Orthorhombic Hf8Au2SiGeC4 from first principles

This crystal was built from Hf4AuGeC2 (P-6m2) by replacing 50% of the Ge by Si in an ordered pattern.

The geometry is from r2SCAN (our DFT code, 500 eV cutoff) under symmetry constraints. Single-point runs followed with all-electron LDA (VWN) (FLEUR). Values from PBEsol (our DFT code) and the machine-learned potential PET-OMat-S follow a separate relaxation.

Computing times, on virtual CPUs of a shared AMD EPYC server
Method | k-points | One run
r2SCAN (our DFT code) | 9×9×9 | 3.8 min on 6 CPUs
r2SCAN (VASP) | 9×9×9 | not given
PBEsol (our DFT code) | 9×9×9 | 5.1 min on 2 CPUs
LDA (VWN) (FLEUR) | 9×9×9 | not given
r2SCAN+D3(BJ)-ATM (our DFT code) | 9×9×9 | 2.3 min on 4 CPUs
PET-OMat-S | n/a | under 1 s on 1 CPU
One run is the wall time to compute the 16-atom cell from scratch, at fixed geometry with those k-points, plus any analysis of its bands, orbitals and charges, which differs between methods.

The formation energy's elemental references include diamond-cubic C. The density of states is a broadened average over interpolated bands, and can be 20% or more from the value at the Fermi level itself. The k-mesh alone can make changes of about 3% in the density of states, so its trend here is hardly resolved.

The crystal is orthorhombic, Imm2 (No. 44), with a = 3.289 Å, b = 27.379 Å, c = 5.693 Å. Its sites are C 4d (0, 0.1222, 0.333), 4d (0, 0.3782, 0.334); Si 2b (1/2, 0, 0.171); Ge 2a (0, 0, 0.663); Hf 4d (0, 0.4234, 0.999), 4d (0, 0.0759, 0.001), 4d (0, 0.3311, 0.666), 4d (0, 0.1687, 0.667); Au 4d (0, 1/4, 0.000).

Property | Method and value
Formation energy (eV/atom) | r2SCAN gives −0.858, PBEsol gives −0.815, PET-OMat-S gives −0.796
Volume per atom (Å³) | r2SCAN gives 16.02, PBEsol gives 15.67, PET-OMat-S gives 16.17
Bulk modulus (GPa) | PET-OMat-S gives 154
Density of states within 0.4 eV of E_F (states/eV per atom) | r2SCAN gives 0.42, PBEsol gives 0.44, LDA (VWN) gives 0.46

It has no band gap in r2SCAN, and the states at the Fermi level are mainly Hf d.

At 0 K, PET-OMat-S finds no imaginary vibration in a supercell of 32 atoms.